Relaxed structures: CoCu3

Films of CoCu3 with (11-20) faces were cut to different thicknesses. Each has the bulk's composition, and bare surfaces. The in-plane lattice was held at the bulk's, and all atoms relaxed.

CoCu3 (P-6m2), spin-polarized, relaxed in PBEsol:
{"group": "P-6m2", "cell": {"a": 2.484, "c": 8.304}, "sites": [["Co", "1a", 0, 0, 0], ["Cu", "1b", 0, 0, 0.5], ["Cu", "2h", "1/3", "2/3", 0.2482]]}

CoCu3 (P-6m2), spin-polarized, relaxed in r2SCAN:
{"group": "P-6m2", "cell": {"a": 2.501, "c": 8.373}, "sites": [["Co", "1a", 0, 0, 0], ["Cu", "1b", 0, 0, 0.5], ["Cu", "2h", "1/3", "2/3", 0.2506]]}

The (11-20) surface of CoCu3 (P-6m2), 3.7 Å film, spin-polarized, relaxed in PBEsol:
12
Lattice="8.3039 0 0 0 4.3017 0 0 0 15.4836" pbc="T T F"
Cu 2.062 0.735 6.537
Cu 6.242 0.735 6.537
Cu 4.152 2.161 6.532
Co 0 2.085 6.682
Cu 4.152 0.022 7.742
Cu 2.116 2.902 7.742
Cu 6.188 2.902 7.742
Co 0 4.252 7.742
Co 0 2.085 8.802
Cu 2.062 0.735 8.947
Cu 6.242 0.735 8.947
Cu 4.152 2.161 8.952

The (11-20) surface of CoCu3 (P-6m2), 3.7 Å film, spin-polarized, relaxed in r2SCAN:
12
Lattice="8.3725 0 0 0 4.3313 0 0 0 15.4836" pbc="T T F"
Cu 2.1 0.748 6.538
Cu 6.272 0.748 6.538
Cu 4.186 2.184 6.533
Co 0 2.08 6.665
Cu 4.186 0.02 7.742
Cu 2.134 2.925 7.742
Cu 6.238 2.925 7.742
Co 0 4.267 7.742
Co 0 2.08 8.818
Cu 2.1 0.748 8.946
Cu 6.272 0.748 8.946
Cu 4.186 2.184 8.951

The (11-20) surface of CoCu3 (P-6m2), 5.0 Å film, spin-polarized, relaxed in PBEsol:
16
Lattice="8.3039 0 0 0 4.3017 0 0 0 16.7254" pbc="T T F"
Cu 2.065 0.738 6.558
Cu 6.239 0.738 6.558
Cu 4.152 2.15 6.553
Co 0 2.073 6.731
Cu 4.152 0.02 7.679
Cu 2.095 2.894 7.677
Cu 6.209 2.894 7.677
Co 0 4.265 7.713
Cu 2.095 0.743 9.048
Cu 6.209 0.743 9.048
Co 0 2.114 9.012
Cu 4.152 2.171 9.047
Co 0 4.224 9.994
Cu 2.065 2.889 10.167
Cu 6.239 2.889 10.167
Cu 4.152 4.301 10.173

The (11-20) surface of CoCu3 (P-6m2), 5.0 Å film, spin-polarized, relaxed in r2SCAN:
16
Lattice="8.3725 0 0 0 4.3313 0 0 0 16.7254" pbc="T T F"
Cu 2.069 0.74 6.569
Cu 6.303 0.74 6.569
Cu 4.186 2.139 6.557
Co 0 2.161 6.669
Cu 2.125 2.902 7.67
Cu 6.247 2.902 7.67
Co 0 4.303 7.739
Cu 4.186 4.327 7.664
Co 0 2.138 8.987
Cu 2.125 0.736 9.055
Cu 6.247 0.736 9.055
Cu 4.186 2.161 9.061
Co 0 4.327 10.056
Cu 2.069 2.905 10.156
Cu 6.303 2.905 10.156
Cu 4.186 4.304 10.168

The (11-20) surface of CoCu3 (P-6m2), 6.2 Å film, spin-polarized, relaxed in PBEsol:
20
Lattice="8.3039 0 0 0 4.3017 0 0 0 17.9672" pbc="T T F"
Cu 2.062 0.734 6.537
Cu 6.242 0.734 6.537
Cu 4.152 2.154 6.527
Co 0 2.067 6.736
Cu 4.152 0.026 7.695
Cu 2.097 2.89 7.691
Cu 6.207 2.89 7.691
Co 0 4.257 7.75
Cu 2.074 0.721 8.984
Cu 6.23 0.721 8.984
Co 0 2.144 8.984
Cu 4.152 2.194 8.984
Co 0 4.257 10.218
Cu 4.152 0.026 10.272
Cu 2.097 2.89 10.276
Cu 6.207 2.89 10.276
Co 0 2.067 11.231
Cu 2.062 0.734 11.43
Cu 6.242 0.734 11.43
Cu 4.152 2.154 11.44

The (11-20) surface of CoCu3 (P-6m2), 6.2 Å film, spin-polarized, relaxed in r2SCAN:
20
Lattice="8.3725 0 0 0 4.3313 0 0 0 17.9672" pbc="T T F"
Cu 2.079 0.738 6.541
Cu 6.293 0.738 6.541
Cu 4.186 2.156 6.527
Co 0 2.137 6.685
Cu 4.186 0.009 7.686
Cu 2.122 2.899 7.691
Cu 6.251 2.899 7.691
Co 0 4.311 7.769
Cu 2.118 0.707 8.984
Cu 6.255 0.707 8.984
Co 0 2.153 8.984
Cu 4.186 2.196 8.984
Co 0 4.311 10.198
Cu 4.186 0.009 10.282
Cu 2.122 2.899 10.276
Cu 6.251 2.899 10.276
Co 0 2.137 11.282
Cu 2.079 0.738 11.426
Cu 6.293 0.738 11.426
Cu 4.186 2.156 11.44

The (11-20) surface of CoCu3 (P-6m2), 7.5 Å film, spin-polarized, relaxed in PBEsol:
24
Lattice="8.3039 0 0 0 4.3017 0 0 0 19.209" pbc="T T F"
Cu 2.067 0.738 6.546
Cu 6.237 0.738 6.546
Cu 4.152 2.151 6.536
Co 0 2.059 6.781
Cu 4.152 0.021 7.682
Cu 2.097 2.893 7.687
Cu 6.207 2.893 7.687
Co 0 4.246 7.731
Cu 2.076 0.723 8.988
Cu 6.228 0.723 8.988
Cu 4.152 2.195 8.992
Co 0 2.127 9.052
Cu 4.152 0.044 10.217
Cu 2.076 2.874 10.221
Cu 6.228 2.874 10.221
Co 0 4.278 10.157
Cu 2.097 0.742 11.522
Cu 6.207 0.742 11.522
Co 0 2.096 11.478
Cu 4.152 2.172 11.527
Co 0 4.21 12.428
Cu 4.152 0 12.673
Cu 2.067 2.889 12.663
Cu 6.237 2.889 12.663

The (11-20) surface of CoCu3 (P-6m2), 7.5 Å film, spin-polarized, relaxed in r2SCAN:
24
Lattice="8.3725 0 0 0 4.3313 0 0 0 19.209" pbc="T T F"
Cu 2.082 0.739 6.543
Cu 6.291 0.739 6.543
Cu 4.186 2.153 6.53
Co 0 2.129 6.688
Cu 4.186 0.003 7.668
Cu 2.122 2.902 7.675
Cu 6.25 2.902 7.675
Co 0 4.306 7.764
Cu 2.107 0.713 8.993
Cu 6.265 0.713 8.993
Co 0 2.17 9.004
Cu 4.186 2.19 8.991
Co 0 0.005 10.205
Cu 4.186 0.024 10.218
Cu 2.107 2.878 10.216
Cu 6.265 2.878 10.216
Co 0 2.14 11.445
Cu 2.122 0.736 11.534
Cu 6.25 0.736 11.534
Cu 4.186 2.169 11.541
Co 0 4.295 12.521
Cu 2.082 2.904 12.666
Cu 6.291 2.904 12.666
Cu 4.186 4.319 12.679
